Relaxed structures: Ga4P3As

One point defect at a time was put into Ga4P3As: Ga vacancy (next to 1 As and 3 P); P-on-As antisite. The perfect cell has 32 atoms. Its lattice was held, and the atoms relaxed.

Ga4P3As (P2221), relaxed in r2SCAN:
{"group": "P222_1", "cell": {"a": 5.505, "b": 11.006, "c": 5.504}, "sites": [["As", "2d", 0.5, 0.373, 0.25], ["Ga", "2a", 0.2517, 0, 0.5], ["Ga", "2b", 0.2394, 0.5, 0.5], ["Ga", "4e", 0.246, 0.2457, 0.9941], ["P", "2c", 0, 0.1229, 0.25], ["P", "2c", 0, 0.3728, 0.75], ["P", "2d", 0.5, 0.1229, 0.75]]}

Ga4P3As (P2221), relaxed in PBEsol:
{"group": "P222_1", "cell": {"a": 5.493, "b": 10.982, "c": 5.492}, "sites": [["As", "2d", 0.5, 0.373, 0.25], ["Ga", "2a", 0.2517, 0, 0.5], ["Ga", "2b", 0.239, 0.5, 0.5], ["Ga", "4e", 0.2458, 0.2455, 0.9939], ["P", "2c", 0, 0.1229, 0.25], ["P", "2c", 0, 0.3727, 0.75], ["P", "2d", 0.5, 0.1228, 0.75]]}

A neutral Ga vacancy (next to 1 As and 3 P) in Ga4P3As (P2221), 32-atom cell, relaxed in r2SCAN:
31
Lattice="-5.5049 0 -5.5037 5.5049 0 -5.5037 0 -11.0058 0" pbc="T T T"
P -0.02 -9.663 -9.635
P 0.022 -4.102 -9.625
Ga 1.359 -5.552 -8.277
Ga -1.349 -2.707 -8.283
Ga 1.397 -10.969 -8.242
Ga -1.366 -8.297 -8.23
P -2.76 -9.664 -6.894
P 2.746 -9.578 -6.92
P -0.013 -6.89 -6.888
As -2.75 -4.113 -6.852
As 2.761 -4.119 -6.879
P 0.005 -1.356 -6.88
Ga 4.086 -10.958 -5.552
Ga 1.348 -8.275 -5.551
Ga -1.368 -10.974 -5.499
Ga -4.16 -8.328 -5.536
Ga 4.22 -5.519 -5.508
Ga -4.155 -2.683 -5.472
Ga 1.351 -2.713 -5.473
Ga -1.337 -5.562 -5.447
P -0.012 -9.602 -4.158
As 2.748 -6.882 -4.129
P -0.001 -4.114 -4.117
P 2.749 -1.351 -4.139
P -2.75 -1.333 -4.129
As -2.682 -7.047 -4.041
Ga 1.347 -10.965 -2.79
Ga -1.359 -2.699 -2.787
Ga 1.3 -5.529 -2.72
P 0.004 -6.92 -1.359
P -0.009 -1.336 -1.389

A neutral Ga vacancy (next to 1 As and 3 P) in Ga4P3As (P2221), 32-atom cell, relaxed in PBEsol:
31
Lattice="-5.4933 0 -5.492 5.4933 0 -5.492 0 -10.9817 0" pbc="T T T"
P -0.019 -9.635 -9.622
P 0.03 -4.108 -9.605
Ga 1.374 -5.563 -8.263
Ga -1.345 -2.703 -8.267
Ga 1.399 -10.93 -8.225
Ga -1.366 -8.28 -8.214
P 2.774 -9.505 -6.957
P -2.762 -9.635 -6.876
P -0.013 -6.881 -6.871
As 2.754 -4.111 -6.862
P 0.007 -1.339 -6.865
As -2.743 -4.12 -6.828
Ga 4.073 -10.914 -5.559
Ga -1.365 -10.937 -5.483
Ga -4.146 -8.281 -5.517
Ga 1.342 -8.28 -5.545
Ga 4.219 -5.518 -5.506
Ga -4.149 -2.677 -5.461
Ga 1.345 -2.7 -5.46
Ga -1.337 -5.574 -5.411
P -0.055 -9.537 -4.118
As 2.735 -6.869 -4.128
P 0 -4.105 -4.107
P -2.747 -1.326 -4.123
P 2.742 -1.331 -4.135
As -2.609 -7.113 -3.957
Ga 1.332 -10.924 -2.79
Ga -1.358 -2.69 -2.784
Ga 1.284 -5.527 -2.708
P -0.037 -6.944 -1.395
P -0.009 -1.329 -1.388

A neutral P-on-As antisite in Ga4P3As (P2221), 32-atom cell, relaxed in r2SCAN:
32
Lattice="-5.5049 0 -5.5037 5.5049 0 -5.5037 0 -11.0058 0" pbc="T T T"
P 0.01 -9.641 -9.632
P 0.012 -4.115 -9.631
Ga 1.386 -11.004 -8.256
Ga 1.35 -5.539 -8.284
Ga -1.348 -2.715 -8.284
Ga -1.352 -8.302 -8.222
P -2.753 -9.642 -6.87
P 2.753 -9.642 -6.89
P 0 -6.902 -6.88
As -2.752 -4.116 -6.871
As 2.752 -4.116 -6.888
P 0 -1.353 -6.88
Ga -1.386 -11.004 -5.504
Ga 4.124 -10.995 -5.509
Ga -4.122 -8.267 -5.507
Ga 1.352 -8.302 -5.538
Ga -1.35 -5.539 -5.475
Ga 4.189 -5.502 -5.505
Ga -4.151 -2.706 -5.472
Ga 1.348 -2.715 -5.475
P -0.01 -9.641 -4.128
P -2.752 -6.902 -4.128
As 2.752 -6.9 -4.128
P -0.012 -4.115 -4.129
P -2.752 -1.352 -4.128
P 2.752 -1.353 -4.128
Ga 1.316 -5.502 -2.751
Ga -1.354 -2.706 -2.784
Ga 1.381 -10.995 -2.747
Ga -1.383 -8.267 -2.748
P 0 -6.902 -1.376
P 0 -1.352 -1.376

A neutral P-on-As antisite in Ga4P3As (P2221), 32-atom cell, relaxed in PBEsol:
32
Lattice="-5.4933 0 -5.492 5.4933 0 -5.492 0 -10.9817 0" pbc="T T T"
P 0.01 -9.621 -9.611
P 0.013 -4.105 -9.61
Ga 1.346 -5.529 -8.268
Ga -1.344 -2.707 -8.267
Ga 1.383 -10.98 -8.238
Ga -1.348 -8.285 -8.203
P -2.747 -9.621 -6.855
P 2.747 -9.621 -6.875
P 0 -6.888 -6.865
As -2.746 -4.107 -6.856
As 2.746 -4.107 -6.874
P 0 -1.349 -6.865
Ga -1.383 -10.98 -5.492
Ga 4.115 -10.971 -5.497
Ga 1.348 -8.285 -5.527
Ga -4.113 -8.249 -5.495
Ga -1.346 -5.529 -5.462
Ga 4.183 -5.49 -5.493
Ga -4.143 -2.698 -5.459
Ga 1.344 -2.707 -5.462
P -0.01 -9.621 -4.119
P -2.747 -6.888 -4.119
As 2.747 -6.886 -4.119
P -0.013 -4.105 -4.12
P -2.747 -1.348 -4.119
P 2.747 -1.349 -4.119
Ga -1.351 -2.698 -2.779
Ga 1.378 -10.971 -2.741
Ga -1.38 -8.249 -2.742
Ga 1.311 -5.49 -2.745
P 0 -6.889 -1.373
P 0 -1.349 -1.373
